Crystal record: Rb2Cs2PI (R-3m)

This crystal was derived from Rb2K2PCl (R-3m; itself made from Rb2Te by substitution) by replacing K by Cs, then replacing Cl by I.

Structure relaxed by PBE in the program Quantum ESPRESSO. Also run on that structure: the hybrid HSE03 (VASP) and r2SCAN (Quantum ESPRESSO). Relaxed separately: the machine-learned potential PET-MAD-S 1.6.

Computing times, on virtual CPUs of a shared server
Method | k-points | One run
PBE (Quantum ESPRESSO) | 5×5×5 | 7.4 min on 2 CPUs
r2SCAN (Quantum ESPRESSO) | 5×5×5 | 35 min on 6 CPUs
HSE03 (VASP) | 3×3×3 | not given
PET-MAD-S 1.6 | n/a | under 1 s on 1 CPU
One run is the wall time to compute the 6-atom cell from scratch, at fixed geometry with those k-points, plus any analysis of its bands, orbitals and charges, which differs between methods.

Spin-orbit coupling is left out of the properties listed below, though the crystal holds I. The formation energy's elemental references include the I2 molecule and orthorhombic P.

The crystal is trigonal (R-3m). Its primitive cell in POSCAR format:
Rb2Cs2PI
1.0
-3.0518 5.2858 0
3.0518 5.2858 0
0 3.5239 -10.4395
P I Cs Rb
1 1 2 2
Direct
0 0 0
0.5 0.5 0.5
0.1085 0.1085 0.6744
0.8915 0.8915 0.3256
0.3547 0.3547 0.9359
0.6453 0.6453 0.0641

Property | Method and value
Band gap (eV) | PBE gives 0.04, HSE03 gives 0.34, r2SCAN gives 0.18
Formation energy (eV/atom) | PBE gives −0.672, PET-MAD-S 1.6 gives −0.818
Volume per atom (Å³) | PBE gives 56.13, PET-MAD-S 1.6 gives 54.26
Bulk modulus (GPa) | PBE gives 7, PET-MAD-S 1.6 gives 8
Shear modulus (GPa) | PBE gives 3, PET-MAD-S 1.6 gives 3
Debye temperature from elasticity (K) | PBE gives 93, PET-MAD-S 1.6 gives 89
Highest TO phonon at Γ (cm⁻¹) | PET-MAD-S 1.6 gives 170

Local-orbital LDA in the program CP2K disagrees on the volume per atom, giving 49.53 Å³.

At 0 K, PBE in the program VASP finds no imaginary vibration at the zone centre.